Relaxed structures: PbAs2Sb2O9

Hydrostatic pressure was applied to PbAs2Sb2O9. The atoms and the lattice relaxed at each pressure.

PbAs2Sb2O9 (I4/mmm), at 2.5 GPa, relaxed in PBE (VASP):
{"group": "I4/mmm", "cell": {"a": 4.088, "c": 25.139}, "sites": [["As", "4e", 0, 0, 0.2705], ["O", "2b", 0, 0, 0.5], ["O", "4d", 0, 0.5, 0.25], ["O", "4e", 0, 0, 0.3392], ["O", "8g", 0, 0.5, 0.0739], ["Pb", "2a", 0, 0, 0], ["Sb", "4e", 0, 0, 0.4184]]}

PbAs2Sb2O9 (I4/mmm), at 5 GPa, relaxed in PBE (VASP):
{"group": "I4/mmm", "cell": {"a": 4.076, "c": 24.609}, "sites": [["As", "4e", 0, 0, 0.2674], ["O", "2b", 0, 0, 0.5], ["O", "4d", 0, 0.5, 0.25], ["O", "4e", 0, 0, 0.3373], ["O", "8g", 0, 0.5, 0.0751], ["Pb", "2a", 0, 0, 0], ["Sb", "4e", 0, 0, 0.4172]]}

PbAs2Sb2O9 (I4/mmm), at 10 GPa, relaxed in PBE (VASP):
{"group": "I4/mmm", "cell": {"a": 3.994, "c": 21.099}, "sites": [["As", "4e", 0, 0, 0.2246], ["O", "2b", 0, 0, 0.5], ["O", "4d", 0, 0.5, 0.25], ["O", "4e", 0, 0, 0.314], ["O", "8g", 0, 0.5, 0.0865], ["Pb", "2a", 0, 0, 0], ["Sb", "4e", 0, 0, 0.4038]]}
